Relaxed structures: SnGe3

Films of SnGe3 with (11-20) faces were cut to different thicknesses. Hydrogen caps every broken bond. Indices refer to the conventional cell of the ordered crystal (R3m). On the cubic axes of the simpler crystal in which Ge and Sn aren't told apart, (11-20) is of the type {110}. The in-plane lattice was held at the bulk's, and all atoms relaxed.

The (11-20) surface of SnGe3 (R3m), 8.4 Å film, hydrogen-capped, relaxed in PBEsol (GPAW):
24
Lattice="7.2439 0.0019 0 -2.407 6.8173 0 0 0 22.0791" pbc="T T F"
H -0.497 2.711 6.414
H -1.744 6.644 6.587
H 2.761 2.904 6.808
H 2.006 6.43 6.807
Sn 6.032 3.403 7.831
Ge -1.098 6.005 7.863
Ge 3.597 0.028 8.081
Ge 3.577 2.495 8.084
Ge 0.077 2.607 9.963
Ge 2.403 3.414 10.038
Ge 2.347 5.921 10.043
Sn -2.406 6.813 9.978
Ge 3.606 0.006 12.041
Ge 3.55 2.512 12.036
Sn -1.203 3.404 12.101
Ge -1.127 6.015 12.116
Ge 2.393 3.437 13.998
Ge 2.374 5.904 13.995
Ge 0.105 2.597 14.216
Sn 4.829 6.811 14.248
H 3.21 3.021 15.272
H 1.557 6.312 15.271
H -0.541 3.235 15.492
H -1.701 6.12 15.665
